Orthorhombic Au6CdSb from first principles

Au6CdSb was built from Au6InBi (Pmm2) by replacing In by Ga, then replacing Ga by Cd, then replacing Bi by Sb.

Method
We optimised the atoms and lattice with plane-wave PBEsol in our DFT code, keeping the symmetry. For comparison we relaxed it with the machine-learned potential PET-OMat-S and r2SCAN (our DFT code).

Computing times, on virtual CPUs of a shared AMD EPYC server
Method | k-points | One run
PBEsol (our DFT code) | 8×6×7 | 84 s on 1 CPU
MS-PBEl (VASP) | 8×6×7 | not given
r2SCAN (our DFT code) | 8×6×7 | 94 s on 1 CPU
PET-OMat-S | n/a | under 1 s on 1 CPU
One run is the wall time to compute the 8-atom cell from scratch, at fixed geometry with those k-points, plus any analysis of its bands, orbitals and charges, which differs between methods.

PBEsol: This metal's shear constants change too much with the k-mesh or smearing to give. The density of states is a broadened average over interpolated bands, and can be 20% or more from the value at the Fermi level itself.

Properties
Property | PBEsol | PET-OMat-S | r2SCAN
Formation energy (eV/atom) | −0.054 | −0.059 | −0.027
Volume per atom (Å³) | 18.16 | 19.22 | 18.75
Bulk modulus (GPa) | 137 | 108 | 117
Density of states at E_F (states/eV per atom) | 0.26 | n/a | 0.24
Highest phonon at Γ (cm⁻¹) | 147 | 131 | 142

It has no band gap in PBEsol.

Stability
At 0 K, PBEsol finds no imaginary vibration at the zone centre.

Structure
The crystal is orthorhombic (Pmm2). Its primitive cell in extended XYZ format, in Å:
8
Lattice="4.7344 0 0 0 5.9805 0 0 0 5.1304" pbc="T T T"
Cd 0 2.99 0.245
Au 0 0 0.146
Au 2.367 2.99 1.945
Au 0 1.525 2.802
Au 0 4.456 2.802
Au 2.367 1.537 4.507
Au 2.367 4.444 4.507
Sb 2.367 0 1.918